Crystal record: MgCdZn6O8 (Imm2)

This crystal was derived from MgZn3O4 (Amm2; itself made from ZnO by substitution) by replacing 50% of the Mg by Cd in an ordered pattern.

Structure relaxed by PBE in the program VASP. Also run on that structure: the hybrid HSE06@PBE (GPAW). Relaxed separately: the machine-learned potential MACE-MPA-0.

Computing times, on virtual CPUs of a shared server
Method | k-points | One run
PBE (VASP) | 5×5×5 | not given
HSE06@PBE (GPAW) | 3×3×3 | 9.8 min on 8 CPUs
MACE-MPA-0 | n/a | under 1 s on 1 CPU
One run is the wall time to compute the 16-atom cell from scratch, at fixed geometry with those k-points, plus any analysis of its bands, orbitals and charges, which differs between methods.

The crystal is orthorhombic (Imm2). Its primitive cell in extended XYZ format, in Å:
16
Lattice="-3.3328 3.9802 -4.066 3.3328 3.9802 -4.066 3.3328 -3.9802 -4.066" pbc="T T T"
O 1.666 2.536 -4.02
O -1.666 2.478 -4.232
O 4.999 1.444 -8.086
O 1.666 1.503 -8.298
O 3.305 3.98 -6.638
O 0.028 3.98 -6.638
O 3.212 3.98 -9.524
O 3.453 0 -5.458
Cd 1.666 0 -6.643
Mg 4.999 0 -6.654
Zn -1.666 3.98 -5.61
Zn 1.666 3.98 -5.508
Zn -0.001 1.438 -4.052
Zn 0.001 5.418 -8.118
Zn 3.332 2.542 -8.118
Zn 0.001 2.542 -8.118

Property | Method and value
Band gap (eV) | PBE gives 0.86, HSE06@PBE gives 2.51
Formation energy (eV/atom) | PBE gives −1.502, MACE-MPA-0 gives −1.629
Volume per atom (Å³) | PBE gives 13.48, MACE-MPA-0 gives 13.53
Bulk modulus (GPa) | MACE-MPA-0 gives 105
Harmonic-mean electron mass (m_e) | PBE gives 0.169
Harmonic-mean hole mass (m_e) | PBE gives 0.52

In PBE the gap is direct in this ordered cell; the valence edge is mainly O p and Zn d; the conduction edge is mainly Zn s and O s.

At 0 K, MACE-MPA-0 finds no imaginary vibration at the zone centre.